Relaxed structures: TaVO5

The amount of N in TaVO5 was varied, by putting it in place of one O atom (site 2 of 5) in cells of 28 and 14 atoms. In each cell the atoms and the lattice relaxed.

N substituting for O (site 2 of 5) in TaVO5 (P21/m), 5% N, spin-polarized, relaxed in r2SCAN (VASP):
28
Lattice="-3.9035 3.7463 0.0002 3.9035 3.7463 -0.0002 0.0004 -3.7463 -12.4319" pbc="T T T"
N 0.01 -0.937 -11.585
O -0.024 2.81 -11.648
O -1.93 0.922 -11.063
O 1.974 0.951 -11.063
Ta 0.065 -2.848 -10.985
Ta 0.065 0.975 -10.985
O 0.022 1 -9.098
O 0.022 4.619 -9.098
O -1.934 0.944 -7.355
O 1.97 0.93 -7.356
V 0.37 0.944 -7.342
V 0.37 4.676 -7.342
O 0.036 -0.937 -7.033
O 0.055 2.81 -7.007
O -0.029 0.934 -5.416
O -0.029 4.686 -5.416
V -0.356 -0.937 -5.079
O -1.962 2.81 -5.079
V -0.36 2.81 -5.05
O 1.947 2.81 -5.076
O -0.014 -0.937 -3.336
O -0.02 2.81 -3.33
O -1.972 2.81 -1.372
Ta -0.095 2.81 -1.389
O 1.919 2.81 -1.391
Ta -0.1 6.556 -1.438
O 0.002 0.922 -0.858
O 0.002 4.698 -0.858

N substituting for O (site 2 of 5) in TaVO5 (P21/m), 5% N, spin-polarized, relaxed in PBEsol (VASP):
28
Lattice="-3.8967 3.7388 0.0042 3.8967 3.7388 -0.0042 0.0132 -3.7388 -12.4019" pbc="T T T"
N 0.01 -0.935 -11.562
O 0.008 2.804 -11.626
Ta 0.024 -2.825 -10.967
O -1.929 0.934 -11.04
O 1.968 0.936 -11.044
Ta 0.024 0.955 -10.967
O 0.031 0.981 -9.076
O 0.031 4.627 -9.076
O -1.919 0.939 -7.335
V 0.376 0.943 -7.323
O 1.977 0.931 -7.339
V 0.376 4.665 -7.323
O 0.049 -0.935 -7.015
O 0.062 2.804 -6.997
O -0.026 0.933 -5.396
O -0.026 4.675 -5.396
V -0.349 -0.935 -5.074
O -1.955 2.804 -5.058
O 1.946 2.804 -5.066
V -0.351 2.804 -5.037
O -0.014 -0.935 -3.327
O -0.013 2.804 -3.318
O -1.955 2.804 -1.385
Ta -0.047 2.804 -1.372
O 1.93 2.804 -1.393
Ta -0.05 6.543 -1.428
O 0.004 0.919 -0.843
O 0.004 4.689 -0.843

N substituting for O (site 2 of 5) in TaVO5 (P21/m), 10% N, spin-polarized, relaxed in r2SCAN (VASP):
14
Lattice="0 -3.764 0 -3.8969 0 0.003 0.0094 0 -12.4993" pbc="T T T"
N 0.002 -0.941 -11.697
O -1.94 -2.823 -11.151
Ta -3.884 -2.823 -10.994
O -3.881 -2.823 -9.121
V -3.53 -2.823 -7.35
O -1.931 -2.823 -7.379
O -3.846 -0.941 -7.047
O -0.022 -2.823 -5.446
O -1.948 -0.941 -5.107
V -0.346 -0.941 -5.086
O -0.01 -0.941 -3.364
O -1.955 -0.941 -1.36
Ta -0.028 -0.941 -1.426
O -3.894 -2.823 -0.948

N substituting for O (site 2 of 5) in TaVO5 (P21/m), 10% N, spin-polarized, relaxed in PBEsol (VASP):
14
Lattice="0 -3.7543 0 -3.9046 0 0.0041 0.0131 0 -12.4221" pbc="T T T"
N 0.011 -0.939 -11.632
O -1.948 -2.816 -11.091
Ta 0.001 -2.816 -10.955
O -3.887 -2.816 -9.07
V -3.536 -2.816 -7.309
O -1.936 -2.816 -7.337
O -3.854 -0.939 -7.005
O -0.036 -2.816 -5.404
O -1.963 -0.939 -5.064
V -0.36 -0.939 -5.059
O -0.019 -0.939 -3.334
Ta -3.868 -0.939 -1.393
O -1.941 -0.939 -1.358
O 0 -2.816 -0.917
